Relaxed structures: NiAl2O4

In NiAl2O4, one Ni atom in 4 was replaced by Mn or Sn. All runs used one cell of 28 atoms, in which the atoms and the lattice relaxed.

Mn substituting for Ni in NiAl2O4 (I41/amd), 1 in 4, spin-polarized, relaxed in PBEsol:
{"group": "P-4m2", "cell": {"a": 5.74, "c": 8.063}, "sites": [["Al", "4j", 0, 0.2514, 0.1234], ["Al", "4k", 0.2508, 0.5, 0.3731], ["Mn", "1d", 0, 0, 0.5], ["Ni", "1b", 0.5, 0.5, 0], ["Ni", "2g", 0, 0.5, 0.7531], ["O", "4j", 0, 0.2206, 0.8876], ["O", "4j", 0, 0.282, 0.3584], ["O", "4k", 0.2213, 0.5, 0.1354], ["O", "4k", 0.2777, 0.5, 0.6118]]}

Sn substituting for Ni in NiAl2O4 (I41/amd), 1 in 4, spin-polarized, relaxed in PBEsol:
{"group": "P-4m2", "cell": {"a": 5.811, "c": 8.061}, "sites": [["Al", "4j", 0, 0.2531, 0.1169], ["Al", "4k", 0.2611, 0.5, 0.3706], ["Ni", "1b", 0.5, 0.5, 0], ["Ni", "2g", 0, 0.5, 0.7577], ["O", "4j", 0, 0.213, 0.8844], ["O", "4j", 0, 0.2872, 0.3598], ["O", "4k", 0.2168, 0.5, 0.1382], ["O", "4k", 0.2788, 0.5, 0.6102], ["Sn", "1d", 0, 0, 0.5]]}
